Relaxed structures: Cu2SiSe3

In Cu2SiSe3, every Cu atom was replaced by Li or Au. Each began in the structure of Cu2SiSe3, and the atoms and the lattice relaxed within its symmetry.

Cu2SiSe3 (Cmc21), relaxed in r2SCAN (VASP):
{"group": "Cmc2_1", "cell": {"a": 11.563, "b": 6.722, "c": 6.395}, "sites": [["Cu", "8b", 0.1624, 0.1627, 0.5014], ["Se", "4a", 0, 0.3392, 0.6526], ["Se", "8b", 0.1639, 0.1748, 0.1278], ["Si", "4a", 0, 0.3306, 0.0293]]}

Cu2SiSe3 (Cmc21), relaxed in PBEsol (VASP):
{"group": "Cmc2_1", "cell": {"a": 11.489, "b": 6.674, "c": 6.365}, "sites": [["Cu", "8b", 0.1627, 0.1647, 0.5011], ["Se", "4a", 0, 0.3365, 0.6507], ["Se", "8b", 0.1658, 0.1714, 0.129], ["Si", "4a", 0, 0.3293, 0.0295]]}

Cu2SiSe3 (Cmc21), relaxed in LDA (GPAW):
{"group": "Cmc2_1", "cell": {"a": 11.377, "b": 6.605, "c": 6.307}, "sites": [["Cu", "8b", 0.1631, 0.1651, 0.5012], ["Se", "4a", 0, 0.3352, 0.6494], ["Se", "8b", 0.1664, 0.1704, 0.1298], ["Si", "4a", 0, 0.3288, 0.0289]]}

Li2SiSe3 (Cmc21), relaxed in r2SCAN (VASP):
{"group": "Cmc2_1", "cell": {"a": 12.209, "b": 7.11, "c": 6.353}, "sites": [["Li", "8b", 0.1643, 0.1518, 0.5129], ["Se", "4a", 0, 0.354, 0.6527], ["Se", "8b", 0.1543, 0.1931, 0.1174], ["Si", "4a", 0, 0.3373, 0.027]]}

Li2SiSe3 (Cmc21), relaxed in HSE06 (VASP):
{"group": "Cmc2_1", "cell": {"a": 12.217, "b": 7.118, "c": 6.334}, "sites": [["Li", "8b", 0.1647, 0.152, 0.5125], ["Se", "4a", 0, 0.3552, 0.6538], ["Se", "8b", 0.1539, 0.193, 0.1169], ["Si", "4a", 0, 0.3377, 0.0276]]}

Au2SiSe3 (Cmc21), relaxed in PBEsol (VASP):
{"group": "Cmc2_1", "cell": {"a": 12.237, "b": 8.192, "c": 6.05}, "sites": [["Au", "8b", 0.1264, 0.0036, 0.4197], ["Se", "4a", 0, 0.3724, 0.6948], ["Se", "8b", 0.1598, 0.2293, 0.1643], ["Si", "4a", 0, 0.3622, 0.0777]]}

Au2SiSe3 (Cmc21), relaxed in LDA (GPAW) (doubtful: it relaxed to a cell whose proportions differ from the given one's by over 8%):
{"group": "Cmc2_1", "cell": {"a": 11.347, "b": 8.071, "c": 6.11}, "sites": [["Au", "8b", 0.1313, 0.0064, 0.4228], ["Se", "4a", 0, 0.368, 0.6948], ["Se", "8b", 0.1702, 0.2301, 0.1632], ["Si", "4a", 0, 0.3649, 0.0735]]}

Au2SiSe3 (Cmc21), relaxed in HSE06 (VASP) (doubtful: it relaxed to a cell whose proportions differ from the given one's by over 8%):
{"group": "Cmc2_1", "cell": {"a": 14.436, "b": 8.194, "c": 6.151}, "sites": [["Au", "8b", 0.117, 0.0039, 0.586], ["Se", "4a", 0, 0.3803, 0.2897], ["Se", "8b", 0.1371, 0.2289, 0.8417], ["Si", "4a", 0, 0.3588, 0.9145]]}
